Relaxed structures: Sr2CuO2I2

The amount of La in a sheet of Sr2CuO2I2 was varied, by putting it in place of one Sr atom in cells of 28 and 14 atoms. In each cell the atoms and the in-plane lattice relaxed.

A sheet of Sr2CuO2I2, relaxed in PBE (VASP):
7
Lattice="4.0636 0 0 0 4.0636 0 0 0 19.7652" pbc="T T F"
I 0 0 6.431
Sr 2.032 2.032 8.203
Cu 0 0 9.883
O 2.032 0 9.883
O 0 2.032 9.883
Sr 2.032 2.032 11.562
I 0 0 13.334

La substituting for Sr in a sheet of Sr2CuO2I2, 12.5% La, relaxed in PBE (VASP):
28
Lattice="8.1659 0 0 0 8.1659 0 0 0 19.7652" pbc="T T F"
I 4.09 4.09 6.43
I 8.159 4.09 6.43
I 4.09 8.159 6.43
I 8.159 8.159 6.43
Sr 2.041 2.041 8.058
Sr 6.124 2.041 8.235
Sr 2.041 6.124 8.235
Sr 6.124 6.124 8.238
O 6.124 0.019 9.889
O 2.041 0.068 9.936
O 0.068 2.041 9.936
O 4.015 2.041 9.936
O 2.041 4.015 9.936
Cu 4.094 4.094 9.895
O 6.124 4.064 9.889
Cu 8.155 4.094 9.895
O 0.019 6.124 9.889
O 4.064 6.124 9.889
Cu 4.094 8.155 9.895
Cu 8.155 8.155 9.895
La 2.041 2.041 11.381
Sr 6.124 6.124 11.54
Sr 6.124 2.041 11.56
Sr 2.041 6.124 11.56
I 0.025 0.025 13.327
I 4.058 0.025 13.327
I 0.025 4.058 13.327
I 4.058 4.058 13.327

La substituting for Sr in a sheet of Sr2CuO2I2, 25% La, relaxed in PBE (VASP):
14
Lattice="-4.109 4.109 0 -4.109 -4.109 0 0 0 19.7652" pbc="T T F"
I -4.109 0 6.436
I 0 0 6.436
Sr -2.055 -2.055 8.075
Sr -2.055 2.055 8.29
O -4.056 -2.055 9.938
O -2.055 -0.053 9.938
Cu -4.109 0 9.919
Cu 0 0 9.919
O -6.164 0.053 9.938
O -4.162 2.055 9.938
La -2.055 -2.055 11.337
Sr -2.055 2.055 11.573
I -4.109 0 13.31
I 0 0 13.31
